Relaxed structures: Ca3CoMnO6

One point defect at a time was put into Ca3CoMnO6: O vacancy; Co-on-Mn antisite; Co vacancy. The perfect cell has 44 atoms. Its lattice was held, and the atoms relaxed.

Ca3CoMnO6 (R-3c), spin-polarized, relaxed in r2SCAN:
{"group": "R-3c", "cell": {"a": 9.107, "c": 10.483}, "sites": [["Ca", "18e", 0, 0.3624, 0.25], ["Co", "6a", 0, 0, 0.25], ["Mn", "6b", 0, 0, 0], ["O", "36f", 0.0247, 0.178, 0.3915]]}

A neutral O vacancy in Ca3CoMnO6 (R-3c), 44-atom cell, spin-polarized, relaxed in r2SCAN:
43
Lattice="4.5536 -2.629 6.989 -4.5536 -2.629 6.989 0 -5.258 -6.989" pbc="T T T"
Co 0.043 -5.264 -4.359
O -0.974 -6.445 -2.896
O 1.481 -5.362 -2.939
Mn -0.047 -5.202 -1.806
O -1.558 -4.987 -0.673
O 0.849 -3.944 -0.701
O 0.63 -6.697 -0.508
Mn -4.541 -7.859 0.018
Co -0.011 -5.314 0.826
Ca 1.648 -2.383 0.845
Ca 1.668 -8.136 0.915
Ca -3.308 -5.274 0.894
O -3 -7.664 1.092
O -0.578 -1.417 1.118
O 3.639 -6.69 1.18
O -1.478 -5.407 2.349
O 0.637 -3.884 2.334
O 0.916 -6.513 2.386
Ca 2.845 -5.017 2.536
Ca -1.267 -7.892 2.612
Ca -1.61 -2.843 2.617
Mn 0.049 -5.258 3.481
Ca 1.58 -7.729 4.385
Ca -2.786 -5.449 4.392
Ca 1.262 -2.625 4.402
O -0.604 -6.626 4.649
O 1.61 -5.129 4.595
O -0.827 -4.019 4.628
O -3.59 -3.79 5.828
O 0.528 -9.068 5.887
O 3.052 -2.82 5.857
Ca -1.696 -8.131 6.114
Co 0.059 -5.306 6.126
Ca -1.603 -2.388 6.122
Ca 3.291 -5.237 6.206
O -0.969 -6.482 7.597
O 1.489 -5.471 7.629
O -0.592 -3.894 7.613
Mn -0.047 -5.283 8.758
O 0.499 -6.754 9.907
O -1.547 -5.052 9.865
O 0.889 -4.108 9.904
Co 0.004 -5.319 11.371

A neutral O vacancy in Ca3CoMnO6 (R-3c), 44-atom cell, spin-polarized, relaxed in PBEsol:
43
Lattice="4.5249 -2.6125 6.9326 -4.5249 -2.6125 6.9326 0 -5.2249 -6.9326" pbc="T T T"
Co 0.074 -5.287 -4.357
O -0.964 -6.378 -2.898
O 1.462 -5.291 -2.93
Mn -0.043 -5.171 -1.777
O -1.553 -4.96 -0.667
O 0.841 -3.915 -0.688
O 0.628 -6.644 -0.515
Mn -4.516 -7.809 0.019
Co -0.019 -5.286 0.827
Ca 1.642 -2.365 0.838
Ca 1.659 -8.093 0.909
Ca -3.295 -5.238 0.888
O -2.973 -7.626 1.097
O -0.59 -1.415 1.113
O 3.63 -6.664 1.215
O -1.471 -5.367 2.316
O 0.636 -3.855 2.306
O 0.913 -6.481 2.358
Ca 2.813 -4.979 2.512
Ca -1.248 -7.84 2.59
Ca -1.602 -2.832 2.593
Mn 0.049 -5.22 3.454
Ca 1.555 -7.672 4.359
Ca -2.753 -5.405 4.366
Ca 1.256 -2.617 4.363
O -0.606 -6.582 4.619
O 1.611 -5.099 4.561
O -0.826 -3.978 4.588
O 0.522 -9.001 5.843
O -3.564 -3.765 5.773
O 3.029 -2.791 5.799
Ca -1.678 -8.075 6.065
Co 0.074 -5.263 6.076
Ca -1.604 -2.373 6.071
Ca 3.27 -5.203 6.158
O -0.975 -6.447 7.536
O -0.579 -3.867 7.539
O 1.485 -5.449 7.568
Mn -0.052 -5.257 8.691
O 0.479 -6.735 9.843
O -1.547 -5.006 9.792
O 0.887 -4.087 9.838
Co 0.006 -5.292 11.272

A neutral Co-on-Mn antisite in Ca3CoMnO6 (R-3c), 44-atom cell, spin-polarized, relaxed in r2SCAN:
{"group": "R-3", "cell": {"a": 9.107, "c": 20.967}, "sites": [["Ca", "18f", 0.0001, 0.3627, 0.8754], ["Ca", "18f", 0.0062, 0.6382, 0.6251], ["Co", "3a", 0, 0, 0], ["Co", "6c", 0, 0, 0.1248], ["Co", "6c", 0, 0, 0.3749], ["Mn", "3b", 0, 0, 0.5], ["Mn", "6c", 0, 0, 0.2504], ["O", "18f", 0.021, 0.8463, 0.0564], ["O", "18f", 0.0236, 0.1772, 0.8042], ["O", "18f", 0.0237, 0.8466, 0.5545], ["O", "18f", 0.0239, 0.1772, 0.3049]]}

A neutral Co-on-Mn antisite in Ca3CoMnO6 (R-3c), 44-atom cell, spin-polarized, relaxed in PBEsol:
{"group": "R-3", "cell": {"a": 9.05, "c": 20.798}, "sites": [["Ca", "18f", 0.0004, 0.3635, 0.8752], ["Ca", "18f", 0.0043, 0.6375, 0.625], ["Co", "3a", 0, 0, 0], ["Co", "6c", 0, 0, 0.1244], ["Co", "6c", 0, 0, 0.3747], ["Mn", "3b", 0, 0, 0.5], ["Mn", "6c", 0, 0, 0.2504], ["O", "18f", 0.0219, 0.8468, 0.0556], ["O", "18f", 0.0237, 0.1779, 0.8046], ["O", "18f", 0.0239, 0.1782, 0.305], ["O", "18f", 0.025, 0.8465, 0.5548]]}

A neutral Co vacancy in Ca3CoMnO6 (R-3c), 44-atom cell, spin-polarized, relaxed in r2SCAN:
{"group": "R32", "cell": {"a": 9.107, "c": 20.967}, "sites": [["Ca", "9d", 0, 0.6485, 0], ["Ca", "9e", 0, 0.6382, 0.5], ["Ca", "18f", 0.0087, 0.3691, 0.7493], ["Co", "3b", 0, 0, 0.5], ["Co", "6c", 0, 0, 0.2483], ["Mn", "6c", 0, 0, 0.1217], ["Mn", "6c", 0, 0, 0.375], ["O", "18f", 0.0207, 0.1744, 0.1835], ["O", "18f", 0.022, 0.8387, 0.9232], ["O", "18f", 0.0247, 0.1766, 0.6802], ["O", "18f", 0.0252, 0.8502, 0.4302]]}

A neutral Co vacancy in Ca3CoMnO6 (R-3c), 44-atom cell, spin-polarized, relaxed in PBEsol:
{"group": "R32", "cell": {"a": 9.05, "c": 20.798}, "sites": [["Ca", "9d", 0, 0.6471, 0], ["Ca", "9e", 0, 0.6377, 0.5], ["Ca", "18f", 0.0088, 0.3694, 0.7494], ["Co", "3b", 0, 0, 0.5], ["Co", "6c", 0, 0, 0.2487], ["Mn", "6c", 0, 0, 0.1216], ["Mn", "6c", 0, 0, 0.375], ["O", "18f", 0.0201, 0.1746, 0.1832], ["O", "18f", 0.0215, 0.8381, 0.9237], ["O", "18f", 0.024, 0.1773, 0.6802], ["O", "18f", 0.0251, 0.8493, 0.4305]]}
